Relaxed structures: GaAs

A uniaxial stress strained GaAs along [111]. Positive strain is tensile. The atoms and the rest of the lattice relaxed, so that the only stress is the imposed one.

GaAs (Pa-3), relaxed in N12 (VASP):
{"group": "Pa-3", "cell": {"a": 6.913}, "sites": [["As", "8c", 0.1407, 0.6407, 0.8593], ["Ga", "8c", 0.1581, 0.1581, 0.1581]]}

GaAs (Pa-3), relaxed in rSCAN (GPAW):
{"group": "Pa-3", "cell": {"a": 6.974}, "sites": [["As", "8c", 0.142, 0.642, 0.858], ["Ga", "8c", 0.1577, 0.1577, 0.1577]]}

GaAs (Pa-3), relaxed in CAM-B3LYP (our DFT code):
{"group": "Pa-3", "cell": {"a": 6.973}, "sites": [["As", "8c", 0.1436, 0.6436, 0.8564], ["Ga", "8c", 0.1585, 0.1585, 0.1585]]}

GaAs (Pa-3), -1.5% uniaxial strain along [111], relaxed in r2SCAN (our DFT code):
{"group": "R-3", "cell": {"a": 9.876, "c": 11.877}, "sites": [["As", "6c", 0, 0, 0.3588], ["As", "18f", 0.0242, 0.7626, 0.1197], ["Ga", "6c", 0, 0, 0.1563], ["Ga", "18f", 0.0433, 0.7722, 0.6149]]}

GaAs (Pa-3), -1.5% uniaxial strain along [111], relaxed in PBEsol (our DFT code):
{"group": "R-3", "cell": {"a": 9.831, "c": 11.818}, "sites": [["As", "6c", 0, 0, 0.1384], ["As", "18f", 0.0207, 0.7609, 0.6208], ["Ga", "6c", 0, 0, 0.3432], ["Ga", "18f", 0.0445, 0.7729, 0.1148]]}

GaAs (Pa-3), -1.5% uniaxial strain along [111], relaxed in N12 (VASP):
{"group": "R-3", "cell": {"a": 9.809, "c": 11.794}, "sites": [["As", "6c", 0, 0, 0.1394], ["As", "18f", 0.0219, 0.7615, 0.6204], ["Ga", "6c", 0, 0, 0.3432], ["Ga", "18f", 0.0443, 0.7728, 0.1147]]}

GaAs (Pa-3), -1.5% uniaxial strain along [111], relaxed in rSCAN (GPAW):
{"group": "R-3", "cell": {"a": 9.896, "c": 11.899}, "sites": [["As", "6c", 0, 0, 0.1406], ["As", "18f", 0.0235, 0.7622, 0.6199], ["Ga", "6c", 0, 0, 0.3434], ["Ga", "18f", 0.0439, 0.7725, 0.1148]]}

GaAs (Pa-3), -1.5% uniaxial strain along [111], relaxed in HSE06 (our DFT code):
{"group": "R-3", "cell": {"a": 9.881, "c": 11.879}, "sites": [["As", "6c", 0, 0, 0.3596], ["As", "18f", 0.0231, 0.7621, 0.12], ["Ga", "6c", 0, 0, 0.1568], ["Ga", "18f", 0.044, 0.7726, 0.6148]]}

GaAs (Pa-3), -1.5% uniaxial strain along [111], relaxed in CAM-B3LYP (our DFT code):
{"group": "R-3", "cell": {"a": 9.886, "c": 11.897}, "sites": [["As", "6c", 0, 0, 0.3576], ["As", "18f", 0.0254, 0.763, 0.1192], ["Ga", "6c", 0, 0, 0.1579], ["Ga", "18f", 0.0446, 0.7727, 0.6145]]}

GaAs (Pa-3), -3% uniaxial strain along [111], relaxed in r2SCAN (our DFT code):
{"group": "R-3", "cell": {"a": 9.908, "c": 11.696}, "sites": [["As", "6c", 0, 0, 0.3599], ["As", "18f", 0.0251, 0.7635, 0.1204], ["Ga", "6c", 0, 0, 0.155], ["Ga", "18f", 0.0435, 0.773, 0.6158]]}

GaAs (Pa-3), -3% uniaxial strain along [111], relaxed in PBEsol (our DFT code):
{"group": "R-3", "cell": {"a": 9.867, "c": 11.638}, "sites": [["As", "6c", 0, 0, 0.1375], ["As", "18f", 0.0218, 0.762, 0.6216], ["Ga", "6c", 0, 0, 0.3448], ["Ga", "18f", 0.0448, 0.7739, 0.1158]]}

GaAs (Pa-3), -3% uniaxial strain along [111], relaxed in N12 (VASP):
{"group": "R-3", "cell": {"a": 9.842, "c": 11.614}, "sites": [["As", "6c", 0, 0, 0.3611], ["As", "18f", 0.0232, 0.7626, 0.121], ["Ga", "6c", 0, 0, 0.1548], ["Ga", "18f", 0.0441, 0.7736, 0.6157]]}

GaAs (Pa-3), -3% uniaxial strain along [111], relaxed in rSCAN (GPAW):
{"group": "R-3", "cell": {"a": 9.929, "c": 11.717}, "sites": [["As", "6c", 0, 0, 0.3605], ["As", "18f", 0.0244, 0.7632, 0.1206], ["Ga", "6c", 0, 0, 0.1554], ["Ga", "18f", 0.0441, 0.7733, 0.6156]]}

GaAs (Pa-3), -3% uniaxial strain along [111], relaxed in HSE06 (our DFT code):
{"group": "R-3", "cell": {"a": 9.914, "c": 11.698}, "sites": [["As", "6c", 0, 0, 0.1393], ["As", "18f", 0.0241, 0.7631, 0.6207], ["Ga", "6c", 0, 0, 0.3445], ["Ga", "18f", 0.0442, 0.7734, 0.1157]]}

GaAs (Pa-3), -3% uniaxial strain along [111], relaxed in CAM-B3LYP (our DFT code):
{"group": "R-3", "cell": {"a": 9.915, "c": 11.716}, "sites": [["As", "6c", 0, 0, 0.1412], ["As", "18f", 0.0262, 0.7639, 0.6197], ["Ga", "6c", 0, 0, 0.3431], ["Ga", "18f", 0.0446, 0.7732, 0.1152]]}

GaAs (Pa-3), -4.5% uniaxial strain along [111], relaxed in r2SCAN (our DFT code):
{"group": "R-3", "cell": {"a": 9.943, "c": 11.515}, "sites": [["As", "6c", 0, 0, 0.1392], ["As", "18f", 0.0262, 0.7645, 0.6211], ["Ga", "6c", 0, 0, 0.3466], ["Ga", "18f", 0.0437, 0.7738, 0.1167]]}

GaAs (Pa-3), -4.5% uniaxial strain along [111], relaxed in PBEsol (our DFT code):
{"group": "R-3", "cell": {"a": 9.906, "c": 11.458}, "sites": [["As", "6c", 0, 0, 0.1369], ["As", "18f", 0.0231, 0.7631, 0.6225], ["Ga", "6c", 0, 0, 0.3469], ["Ga", "18f", 0.0451, 0.7749, 0.117]]}

GaAs (Pa-3), -4.5% uniaxial strain along [111], relaxed in N12 (VASP):
{"group": "R-3", "cell": {"a": 9.878, "c": 11.435}, "sites": [["As", "6c", 0, 0, 0.3611], ["As", "18f", 0.0248, 0.7637, 0.1216], ["Ga", "6c", 0, 0, 0.1519], ["Ga", "18f", 0.0438, 0.7745, 0.6169]]}

GaAs (Pa-3), -4.5% uniaxial strain along [111], relaxed in rSCAN (GPAW):
{"group": "R-3", "cell": {"a": 9.966, "c": 11.536}, "sites": [["As", "6c", 0, 0, 0.1386], ["As", "18f", 0.0255, 0.7642, 0.6213], ["Ga", "6c", 0, 0, 0.3463], ["Ga", "18f", 0.0444, 0.7742, 0.1166]]}

GaAs (Pa-3), -4.5% uniaxial strain along [111], relaxed in HSE06 (our DFT code):
{"group": "R-3", "cell": {"a": 9.949, "c": 11.517}, "sites": [["As", "6c", 0, 0, 0.3614], ["As", "18f", 0.0253, 0.7642, 0.1214], ["Ga", "6c", 0, 0, 0.1537], ["Ga", "18f", 0.0444, 0.7743, 0.6167]]}

GaAs (Pa-3), -4.5% uniaxial strain along [111], relaxed in CAM-B3LYP (our DFT code):
{"group": "R-3", "cell": {"a": 9.947, "c": 11.535}, "sites": [["As", "6c", 0, 0, 0.1404], ["As", "18f", 0.0271, 0.7648, 0.6203], ["Ga", "6c", 0, 0, 0.3445], ["Ga", "18f", 0.0447, 0.7739, 0.116]]}

GaAs (Pa-3), -4.5% uniaxial strain along [111], other dimensions held, relaxed in r2SCAN (our DFT code):
{"group": "R-3", "cell": {"a": 9.845, "c": 11.515}, "sites": [["As", "6c", 0, 0, 0.1395], ["As", "18f", 0.0254, 0.7639, 0.6209], ["Ga", "6c", 0, 0, 0.3467], ["Ga", "18f", 0.0428, 0.7731, 0.1166]]}

GaAs (Pa-3), -4.5% uniaxial strain along [111], other dimensions held, relaxed in PBEsol (our DFT code):
{"group": "R-3", "cell": {"a": 9.796, "c": 11.458}, "sites": [["As", "6c", 0, 0, 0.1374], ["As", "18f", 0.0222, 0.7625, 0.6222], ["Ga", "6c", 0, 0, 0.3471], ["Ga", "18f", 0.0439, 0.774, 0.1168]]}

GaAs (Pa-3), -4.5% uniaxial strain along [111], other dimensions held, relaxed in N12 (VASP):
{"group": "R-3", "cell": {"a": 9.776, "c": 11.435}, "sites": [["As", "6c", 0, 0, 0.1392], ["As", "18f", 0.0239, 0.7631, 0.6215], ["Ga", "6c", 0, 0, 0.3482], ["Ga", "18f", 0.0429, 0.7737, 0.1168]]}

GaAs (Pa-3), -4.5% uniaxial strain along [111], other dimensions held, relaxed in rSCAN (GPAW):
{"group": "R-3", "cell": {"a": 9.863, "c": 11.536}, "sites": [["As", "6c", 0, 0, 0.139], ["As", "18f", 0.0246, 0.7636, 0.6212], ["Ga", "6c", 0, 0, 0.3464], ["Ga", "18f", 0.0434, 0.7735, 0.1165]]}

GaAs (Pa-3), -4.5% uniaxial strain along [111], other dimensions held, relaxed in HSE06 (our DFT code):
{"group": "R-3", "cell": {"a": 9.847, "c": 11.517}, "sites": [["As", "6c", 0, 0, 0.361], ["As", "18f", 0.0244, 0.7635, 0.1213], ["Ga", "6c", 0, 0, 0.1536], ["Ga", "18f", 0.0434, 0.7736, 0.6166]]}

GaAs (Pa-3), -4.5% uniaxial strain along [111], other dimensions held, relaxed in CAM-B3LYP (our DFT code):
{"group": "R-3", "cell": {"a": 9.862, "c": 11.535}, "sites": [["As", "6c", 0, 0, 0.1406], ["As", "18f", 0.0265, 0.7644, 0.6202], ["Ga", "6c", 0, 0, 0.3446], ["Ga", "18f", 0.0439, 0.7734, 0.1159]]}
